Crystal record: VTiSi2 (P21/m)

This crystal was built from HfTiSi2 (P21/m; itself made from TiSi by substitution) by replacing Hf by V.

We optimised the atoms and lattice with plane-wave PBE in VASP, keeping the symmetry. We then ran SCAN (VASP) on the result. For comparison we relaxed it with the machine-learned potential MACE-MPA-0.

Computing times, on virtual CPUs of a shared server
Method | k-points | One run
PBE (VASP) | 8×10×6 | 2.9 min on 2 CPUs
SCAN (VASP) | 8×10×6 | 6.2 min on 6 CPUs
MACE-MPA-0 | n/a | under 1 s on 1 CPU
One run is the wall time to compute the 8-atom cell from scratch, at fixed geometry with those k-points, plus any analysis of its bands, orbitals and charges, which differs between methods.

The density of states is a broadened average over interpolated bands, and can be 20% or more from the value at the Fermi level itself.

data_VTiSi2
_symmetry_space_group_name_H-M 'P21/m'
_symmetry_Int_Tables_number 11
_cell_length_a 4.903
_cell_length_b 3.643
_cell_length_c 6.295
_cell_angle_alpha 90
_cell_angle_beta 91.4
_cell_angle_gamma 90
loop_
_atom_site_label
_atom_site_fract_x
_atom_site_fract_y
_atom_site_fract_z
Si1 0.144 0.75 0.5487
Si2 0.3473 0.75 0.0404
Ti1 0.3674 0.25 0.3245
V1 0.1328 0.25 0.8216

Method | Formation energy (eV/atom) | Volume per atom (Å³) | Bulk modulus (GPa) | Density of states at E_F (states/eV per atom)
PBE | −0.576 | 14.05 | n/a | 0.68
MACE-MPA-0 | −0.613 | 13.82 | 149 | n/a
SCAN | n/a | n/a | n/a | 0.62

It has no band gap in PBE, and the states at the Fermi level are mainly V d and Ti d.

At 0 K, MACE-MPA-0 finds no imaginary vibration in a supercell of 64 atoms.